Relaxed structures: MnFePt2Ni12

One point defect at a time was put into MnFePt2Ni12: Ni vacancy (next to 2 Fe, 8 Ni and 2 Pt); Ni-on-Pt antisite (site 2 of 2); H interstitial. The perfect cell has 32 atoms. Its lattice was held, and the atoms relaxed.

MnFePt2Ni12 (P4/mmm), spin-polarized, relaxed in PBEsol:
{"group": "P4/mmm", "cell": {"a": 5.032, "c": 7.092}, "sites": [["Fe", "1b", 0, 0, 0.5], ["Mn", "1a", 0, 0, 0], ["Ni", "2e", 0, 0.5, 0.5], ["Ni", "2f", 0, 0.5, 0], ["Ni", "8r", 0.2442, 0.2442, 0.252], ["Pt", "1c", 0.5, 0.5, 0], ["Pt", "1d", 0.5, 0.5, 0.5]]}

A neutral Ni vacancy (next to 2 Fe, 8 Ni and 2 Pt) in MnFePt2Ni12 (P4/mmm), 32-atom cell, spin-polarized, relaxed in PBEsol:
{"group": "Fmmm", "cell": {"a": 10.065, "b": 10.065, "c": 14.184}, "sites": [["Fe", "8h", 0, 0.2445, 0.5], ["Mn", "8c", 0, 0.25, 0.25], ["Ni", "4a", 0, 0, 0], ["Ni", "8e", 0.25, 0.25, 0], ["Ni", "8f", 0.25, 0.25, 0.25], ["Ni", "8i", 0, 0, 0.2501], ["Ni", "32p", 0.1216, 0.1275, 0.3761], ["Ni", "32p", 0.1226, 0.128, 0.1234], ["Pt", "8d", 0.25, 0, 0.25], ["Pt", "8g", 0.2438, 0, 0.5]]}

A neutral Ni-on-Pt antisite (site 2 of 2) in MnFePt2Ni12 (P4/mmm), 32-atom cell, spin-polarized, relaxed in PBEsol:
{"group": "I4/mmm", "cell": {"a": 7.117, "c": 14.184}, "sites": [["Fe", "4c", 0, 0.5, 0], ["Mn", "4d", 0, 0.5, 0.25], ["Ni", "2a", 0, 0, 0], ["Ni", "8f", 0.25, 0.25, 0.25], ["Ni", "8h", 0.2462, 0.2462, 0], ["Ni", "16n", 0, 0.2504, 0.1215], ["Ni", "16n", 0, 0.2568, 0.3764], ["Pt", "2b", 0, 0, 0.5], ["Pt", "4e", 0, 0, 0.2502]]}

A neutral H interstitial in MnFePt2Ni12 (P4/mmm), 32-atom cell, spin-polarized, relaxed in PBEsol:
{"group": "I4mm", "cell": {"a": 7.117, "c": 14.184}, "sites": [["Fe", "2a", 0, 0, 0.2465], ["Fe", "2a", 0, 0, 0.7519], ["H", "2a", 0, 0, 0.6223], ["Mn", "2a", 0, 0, 0.4919], ["Mn", "2a", 0, 0, 0.9961], ["Ni", "8c", 0.2493, 0.2493, 0.9958], ["Ni", "8c", 0.2493, 0.2493, 0.2468], ["Ni", "8d", 0, 0.2434, 0.1224], ["Ni", "8d", 0, 0.2448, 0.37], ["Ni", "8d", 0, 0.245, 0.8707], ["Ni", "8d", 0, 0.2473, 0.6221], ["Pt", "4b", 0, 0.5, 0.2463], ["Pt", "4b", 0, 0.5, 0.4963]]}
